Computed properties of Sr4AsI5 (C2/m)

Sr4AsI5 was derived from Pb4AsI5 (C2/m) by replacing Pb by Sr.

Method
HSE06: hybrid DFT, gave the structure
r2SCAN: meta-GGA DFT, relaxed for itself
PET-OMat-S: machine-learned potential, relaxed for itself
DSH: dielectric-dependent hybrid DFT, at the HSE06 geometry

Computing times, on virtual CPUs of a shared Intel Xeon server
Method | k-points | One run
HSE06 | 4×2×4 | 5.9 min on 2 CPUs
r2SCAN | 6×3×6 | 3.9 min on 2 CPUs
DSH | 3×2×3 | 4.1 min on 2 CPUs
PET-OMat-S | n/a | under 1 s on 1 CPU
One run is the wall time to compute the 10-atom cell from scratch, at fixed geometry with those k-points, plus any analysis of its bands, orbitals and charges, which differs between methods. One run of DSH leaves out the run for its permittivity. Semilocal runs correct the energies, forces and stresses of HSE06 for a coarse k-mesh, and a single run's time leaves them out.

Spin-orbit coupling is left out of the properties listed below, though the crystal holds I. The formation energy's elemental references include the I2 molecule. DSH is the doubly screened hybrid on PBE, with full exact exchange at short range, a share 1/ε∞ at long range, and a range that follows from the valence electrons' density. By the cell's electronic permittivity in r2SCAN, 1/ε∞ is 26.1%. The HSE06 k-mesh is coarse, which can put its gap about 0.05 eV off.

Properties
Property | HSE06 | r2SCAN | PET-OMat-S | DSH
Band gap (eV) | 2.70 | 2.29 | n/a | 3.61
Formation energy (eV/atom) | −1.861 | −1.992 | −1.722 | n/a
Volume per atom (Å³) | 42.98 | 42.52 | 43.59 | n/a
Bulk modulus (GPa) | n/a | n/a | 14 | n/a
Harmonic-mean hole mass (m_e) | n/a | 0.89 | n/a | n/a
Highest TO phonon at Γ (cm⁻¹) | 157 | 158 | 151 | n/a

In HSE06 the gap is nearly direct.

Stability
At 0 K, HSE06 finds no imaginary vibration at the zone centre.

Structure
The crystal is monoclinic, C2/m (No. 12), with a = 20.452 Å, b = 4.681 Å, c = 9.260 Å, β = 104.1°. Its sites are As 2a (0, 0, 0); I 2c (0, 0, 1/2), 4i (0.3297, 0, 0.155), 4i (0.3332, 0, 0.659); Sr 4i (0.1557, 0, 0.093), 4i (0.5008, 0, 0.227).